Relaxed structures: Ta6AlGa

In Ta6AlGa, every Ta atom was replaced by Ti, V, Nb or Hf. Each began in the structure of Ta6AlGa, and the atoms and the lattice relaxed within its symmetry.

Ta6AlGa (Amm2), relaxed in r2SCAN (VASP):
{"group": "Amm2", "cell": {"a": 4.662, "b": 6.211, "c": 9.536}, "sites": [["Al", "2a", 0, 0, 0.3417], ["Ga", "2b", 0.5, 0, 0.6574], ["Ta", "2a", 0, 0, 0.8672], ["Ta", "2b", 0.5, 0, 0.1338], ["Ta", "4d", 0, 0.2383, 0.6078], ["Ta", "4e", 0.5, 0.239, 0.3922]]}

Ta6AlGa (Amm2), relaxed in PBEsol (VASP):
{"group": "Amm2", "cell": {"a": 4.648, "b": 6.157, "c": 9.466}, "sites": [["Al", "2a", 0, 0, 0.3427], ["Ga", "2b", 0.5, 0, 0.6564], ["Ta", "2a", 0, 0, 0.8672], ["Ta", "2b", 0.5, 0, 0.1337], ["Ta", "4d", 0, 0.2386, 0.6073], ["Ta", "4e", 0.5, 0.2395, 0.3926]]}

V6AlGa (Amm2), relaxed in r2SCAN (VASP):
{"group": "Amm2", "cell": {"a": 4.285, "b": 5.765, "c": 8.806}, "sites": [["Al", "2b", 0.5, 0, 0.347], ["Ga", "2a", 0, 0, 0.6517], ["V", "2a", 0, 0, 0.1336], ["V", "2b", 0.5, 0, 0.8681], ["V", "4d", 0, 0.2499, 0.8927], ["V", "4e", 0.5, 0.2493, 0.6071]]}

V6AlGa (Amm2), relaxed in PBEsol (VASP):
{"group": "Amm2", "cell": {"a": 4.266, "b": 5.725, "c": 8.731}, "sites": [["Al", "2a", 0, 0, 0.3477], ["Ga", "2b", 0.5, 0, 0.651], ["V", "2a", 0, 0, 0.8687], ["V", "2b", 0.5, 0, 0.1329], ["V", "4d", 0, 0.2498, 0.1065], ["V", "4e", 0.5, 0.2488, 0.8934]]}

Nb6AlGa (Amm2), relaxed in PBEsol (VASP):
{"group": "Amm2", "cell": {"a": 4.664, "b": 6.122, "c": 9.455}, "sites": [["Al", "2b", 0.5, 0, 0.3442], ["Ga", "2a", 0, 0, 0.6549], ["Nb", "2a", 0, 0, 0.1331], ["Nb", "2b", 0.5, 0, 0.8677], ["Nb", "4d", 0, 0.2405, 0.3924], ["Nb", "4e", 0.5, 0.2393, 0.6077]]}

V6AlGa (Amm2), held on the lattice of Ta6AlGa, relaxed in PBEsol (VASP):
{"group": "Amm2", "cell": {"a": 4.649, "b": 6.157, "c": 9.466}, "sites": [["Al", "2a", 0, 0, 0.345], ["Ga", "2b", 0.5, 0, 0.6551], ["V", "2a", 0, 0, 0.8802], ["V", "2b", 0.5, 0, 0.1211], ["V", "4d", 0, 0.2263, 0.0929], ["V", "4e", 0.5, 0.2265, 0.9064]]}
